Magnetic moments of Fe2Ni2SiP (Pmc21)

The starting structure is that of Mn2Ni2SiGe (Pmc21), with Mn replaced by Fe, and Ge replaced by P.

Method
VASP relaxed the atoms and the lattice in PBE, with PBE PAW potentials (Si, P, Fe_pv, Ni_pv), a 520 eV cutoff, Gaussian smearing of 0.1 eV and 8×4×5 k-points along the computed cell's own vectors. The spins are collinear and spin–orbit coupling is left out, so no moment has an orbital part. An atom's moment is the part within a sphere round it, so the atoms' moments needn't add up to the cell's. In a test, such moments on V to Ni lay typically 0.2 to 0.4 μB from measured ordered moments. In a test, a search of spin orders like the one below ended with antiparallel spins for three in four known antiferromagnets, and with parallel ones for seven in eight ferromagnets.

Computing times, on virtual CPUs of a shared server
Method | k-points | Work | Runs | Total CPU time
PBE (VASP) | 8×4×5 | 1 cell of 12 atoms, relaxed | 6 | 5.9 h
A total includes any relaxation, mostly from another method's geometry, and further runs for band edges, spin states, other properties or references, whose cells and meshes can differ.

The PBE formation energy is against the pure elements, each relaxed by the same method, and has no fitted corrections. In a test on known compounds, such values lay typically 0.05 eV per atom from measured enthalpies, and over 0.18 in one case of ten. It doesn't show whether the crystal is stable against other compounds.

Results
Property | Method and value
Net spin moment of the 12-atom cell | PBE gives 5.55 μB
Formation energy | PBE gives −0.459 eV/atom
Volume | PBE gives 11.10 Å³ per atom

In PBE the state given has parallel spins, and no gap or one of under 0.1 eV. Its spins started with sizes of 3 μB on Fe and 1.5 μB on Ni. The crystal was first relaxed from a start with parallel spins, and two other patterns of signs were then tried at that geometry. The first state is the one given. The nearest other had antiparallel spins that cancel, and lay 26 meV per atom of Fe above it. An order that wasn't tried may lie lower. The relaxation kept the symmetry of the atoms and their starting spins. Any distortions of under 0.02 Å were then averaged out.

Structure
The crystal is orthorhombic (Pmc21). Its 12-atom cell in JSON:
{"lattice_angstrom": [[3.5469, 0.0, 0.0], [0.0, 6.7843, 0.0], [0.0, 0.0, 5.5332]], "species": ["Si", "Si", "P", "P", "Fe", "Fe", "Fe", "Fe", "Ni", "Ni", "Ni", "Ni"], "fractional": [[0.5, 0.3758, 0.7548], [0.5, 0.6242, 0.2548], [0.0, 0.1293, 0.2397], [0.0, 0.8707, 0.7397], [0.5, 0.9217, 0.4759], [0.5, 0.0783, 0.9759], [0.0, 0.5787, 0.5367], [0.0, 0.4213, 0.0367], [0.5, 0.3059, 0.3527], [0.5, 0.6941, 0.8527], [0.0, 0.1816, 0.6403], [0.0, 0.8184, 0.1403]]}

Spin moments in μB, in the same order of atoms:
PBE: −0.05 −0.05 −0.04 −0.04 1.49 1.49 1.46 1.46 0.04 0.04 0.02 0.02